Magnetic moments of Ba3Ni2WO9 (P63/mmc)

The starting structure is that of Ba3Cr2WO9 (P63/mmc), with Cr replaced by Ni.

Method
VASP relaxed the atoms and the lattice in PBE+U, with PBE PAW potentials (O, Ni_pv, Ba_sv_GW, W_sv), a 520 eV cutoff, Gaussian smearing of 0.05 eV, U = 6.2 eV on Ni d, U = 6.2 eV on W d and 5×5×2 k-points along the computed cell's own vectors. r2SCAN was run once at that geometry, with no U, from the same starting spins. The spins are collinear and spin–orbit coupling is left out, so no moment has an orbital part. An atom's moment is the part within a sphere round it, so the atoms' moments needn't add up to the cell's. In a test, such moments on V to Ni lay typically 0.2 to 0.4 μB from measured ordered moments. In a test, a search of spin orders like the one below ended with antiparallel spins for three in four known antiferromagnets, and with parallel ones for seven in eight ferromagnets.

Computing times, on virtual CPUs of a shared Intel Xeon server
Method | k-points | Work | Runs | Total CPU time
PBE+U (VASP) | 5×5×2 | 1 cell of 30 atoms, relaxed | 10 | 20 h
r2SCAN (VASP) | 5×5×2 | 1 cell of 30 atoms, fixed geometry | 1 | 8.3 h
A total includes any relaxation, mostly from another method's geometry, and further runs for band edges, spin states, other properties or references, whose cells and meshes can differ.

In a metal, r2SCAN tends to overstate moments. The PBE+U formation energy is against the pure elements, each relaxed by the same method but with no U on Ni or W. It includes the fitted corrections of Wang et al. (2021) that the Materials Project uses: −0.687 eV for each O, −2.541 eV for each Ni and −4.438 eV for each W. In a test on known compounds, such values lay typically 0.05 eV per atom from measured enthalpies, and over 0.18 in one case of ten. It doesn't show whether the crystal is stable against other compounds.

Results
Net spin moment of the 30-atom cell: PBE+U gives 4.00 μB, r2SCAN gives 4.00 μB
Formation energy: PBE+U gives −2.316 eV/atom
Volume: PBE+U gives 13.64 Å³ per atom

In PBE+U the state given has parallel spins, and no gap or one of under 0.1 eV. Its spins started with sizes of 3 μB on Ni and 0.6 μB on W. The crystal was first relaxed from a start with parallel spins, and two other patterns of signs were then tried at that geometry. The first state is the one given. The nearest other had antiparallel spins that cancel, and lay 37 meV per atom of Ni above it. An order that wasn't tried may lie lower. The relaxation kept the symmetry of the atoms and their starting spins. Any distortions of under 0.02 Å were then averaged out.

Structure
The crystal is hexagonal (P63/mmc). Its 30-atom cell in JSON:
{"lattice_angstrom": [[5.7286, 0.0, 0.0], [-2.8643, 4.9611, 0.0], [0.0, 0.0, 14.4001]], "species": ["O", "O", "O", "O", "O", "O", "O", "O", "O", "O", "O", "O", "O", "O", "O", "O", "O", "O", "Ni", "Ni", "Ni", "Ni", "Ba", "Ba", "Ba", "Ba", "Ba", "Ba", "W", "W"], "fractional": [[0.4871, 0.9741, 0.75], [0.0259, 0.5129, 0.75], [0.4871, 0.5129, 0.75], [0.5129, 0.0259, 0.25], [0.9741, 0.4871, 0.25], [0.5129, 0.4871, 0.25], [0.8391, 0.6782, 0.0778], [0.3218, 0.1609, 0.4222], [0.8391, 0.1609, 0.4222], [0.8391, 0.1609, 0.0778], [0.3218, 0.1609, 0.0778], [0.1609, 0.3218, 0.9222], [0.6782, 0.8391, 0.9222], [0.1609, 0.8391, 0.9222], [0.8391, 0.6782, 0.4222], [0.1609, 0.8391, 0.5778], [0.1609, 0.3218, 0.5778], [0.6782, 0.8391, 0.5778], [0.6667, 0.3333, 0.3418], [0.3333, 0.6667, 0.8418], [0.6667, 0.3333, 0.1582], [0.3333, 0.6667, 0.6582], [0.0, 0.0, 0.75], [0.0, 0.0, 0.25], [0.6667, 0.3333, 0.9047], [0.6667, 0.3333, 0.5953], [0.3333, 0.6667, 0.0953], [0.3333, 0.6667, 0.4047], [0.0, 0.0, 0.5], [0.0, 0.0, 0.0]]}

Spin moments in μB, in the same order of atoms:
PBE+U: −0.32 −0.32 −0.32 −0.32 −0.32 −0.32 −0.01 −0.01 −0.01 −0.01 −0.01 −0.01 −0.01 −0.01 −0.01 −0.01 −0.01 −0.01 1.59 1.59 1.59 1.59 0.00 0.00 0.00 0.00 0.00 0.00 0.07 0.07
r2SCAN: −0.15 −0.15 −0.15 −0.15 −0.15 −0.15 0.01 0.01 0.01 0.01 0.01 0.01 0.01 0.01 0.01 0.01 0.01 0.01 1.19 1.19 1.19 1.19 0.00 0.00 0.00 0.00 0.00 0.00 0.06 0.06